Relaxed structures: K2TlTaSe4

Biaxial strain was applied to K2TlTaSe4 in the (001) plane. Positive strain is tensile. The atoms and the rest of the lattice relaxed, so that the only stress is the imposed one.

K2TlTaSe4 (I-42m), relaxed in r2SCAN+D3(BJ)+SOC:
{"group": "I-42m", "cell": {"a": 7.93, "c": 7.873}, "sites": [["K", "4c", 0, 0.5, 0], ["Se", "8i", 0.1716, 0.1716, 0.6831], ["Ta", "2b", 0, 0, 0.5], ["Tl", "2a", 0, 0, 0]]}

K2TlTaSe4 (I-42m), -1.2% biaxial strain in the (001) plane, relaxed in r2SCAN:
{"group": "I-42m", "cell": {"a": 7.942, "c": 7.998}, "sites": [["K", "4c", 0, 0.5, 0], ["Se", "8i", 0.1713, 0.1713, 0.6807], ["Ta", "2b", 0, 0, 0.5], ["Tl", "2a", 0, 0, 0]]}

K2TlTaSe4 (I-42m), -1.2% biaxial strain in the (001) plane, relaxed in PBEsol:
{"group": "I-42m", "cell": {"a": 7.829, "c": 7.86}, "sites": [["K", "4c", 0, 0.5, 0], ["Se", "8i", 0.1724, 0.1724, 0.6856], ["Ta", "2b", 0, 0, 0.5], ["Tl", "2a", 0, 0, 0]]}

K2TlTaSe4 (I-42m), -1.2% biaxial strain in the (001) plane, relaxed in r2SCAN+D3(BJ)+SOC:
{"group": "I-42m", "cell": {"a": 7.835, "c": 7.9}, "sites": [["K", "4c", 0, 0.5, 0], ["Se", "8i", 0.173, 0.173, 0.6835], ["Ta", "2b", 0, 0, 0.5], ["Tl", "2a", 0, 0, 0]]}

K2TlTaSe4 (I-42m), -2.4% biaxial strain in the (001) plane, relaxed in r2SCAN:
{"group": "I-42m", "cell": {"a": 7.845, "c": 8.026}, "sites": [["K", "4c", 0, 0.5, 0], ["Se", "8i", 0.1728, 0.1728, 0.6811], ["Ta", "2b", 0, 0, 0.5], ["Tl", "2a", 0, 0, 0]]}

K2TlTaSe4 (I-42m), -2.4% biaxial strain in the (001) plane, relaxed in PBEsol:
{"group": "I-42m", "cell": {"a": 7.734, "c": 7.888}, "sites": [["K", "4c", 0, 0.5, 0], ["Se", "8i", 0.1738, 0.1738, 0.686], ["Ta", "2b", 0, 0, 0.5], ["Tl", "2a", 0, 0, 0]]}

K2TlTaSe4 (I-42m), -2.4% biaxial strain in the (001) plane, relaxed in r2SCAN+D3(BJ)+SOC:
{"group": "I-42m", "cell": {"a": 7.739, "c": 7.93}, "sites": [["K", "4c", 0, 0.5, 0], ["Se", "8i", 0.1744, 0.1744, 0.684], ["Ta", "2b", 0, 0, 0.5], ["Tl", "2a", 0, 0, 0]]}

K2TlTaSe4 (I-42m), -3.6% biaxial strain in the (001) plane, relaxed in r2SCAN:
{"group": "I-42m", "cell": {"a": 7.749, "c": 8.059}, "sites": [["K", "4c", 0, 0.5, 0], ["Se", "8i", 0.1741, 0.1741, 0.6815], ["Ta", "2b", 0, 0, 0.5], ["Tl", "2a", 0, 0, 0]]}

K2TlTaSe4 (I-42m), -3.6% biaxial strain in the (001) plane, relaxed in PBEsol:
{"group": "I-42m", "cell": {"a": 7.639, "c": 7.921}, "sites": [["K", "4c", 0, 0.5, 0], ["Se", "8i", 0.1752, 0.1752, 0.6865], ["Ta", "2b", 0, 0, 0.5], ["Tl", "2a", 0, 0, 0]]}

K2TlTaSe4 (I-42m), -3.6% biaxial strain in the (001) plane, relaxed in r2SCAN+D3(BJ)+SOC:
{"group": "I-42m", "cell": {"a": 7.644, "c": 7.964}, "sites": [["K", "4c", 0, 0.5, 0], ["Se", "8i", 0.1757, 0.1757, 0.6846], ["Ta", "2b", 0, 0, 0.5], ["Tl", "2a", 0, 0, 0]]}

K2TlTaSe4 (I-42m), -3.6% biaxial strain in the (001) plane, other dimensions held, relaxed in r2SCAN:
{"group": "I-42m", "cell": {"a": 7.749, "c": 7.97}, "sites": [["K", "4c", 0, 0.5, 0], ["Se", "8i", 0.1744, 0.1744, 0.6827], ["Ta", "2b", 0, 0, 0.5], ["Tl", "2a", 0, 0, 0]]}

K2TlTaSe4 (I-42m), -3.6% biaxial strain in the (001) plane, other dimensions held, relaxed in PBEsol:
{"group": "I-42m", "cell": {"a": 7.639, "c": 7.836}, "sites": [["K", "4c", 0, 0.5, 0], ["Se", "8i", 0.1756, 0.1756, 0.6876], ["Ta", "2b", 0, 0, 0.5], ["Tl", "2a", 0, 0, 0]]}

K2TlTaSe4 (I-42m), -3.6% biaxial strain in the (001) plane, other dimensions held, relaxed in r2SCAN+D3(BJ)+SOC:
{"group": "I-42m", "cell": {"a": 7.644, "c": 7.874}, "sites": [["K", "4c", 0, 0.5, 0], ["Se", "8i", 0.176, 0.176, 0.6858], ["Ta", "2b", 0, 0, 0.5], ["Tl", "2a", 0, 0, 0]]}
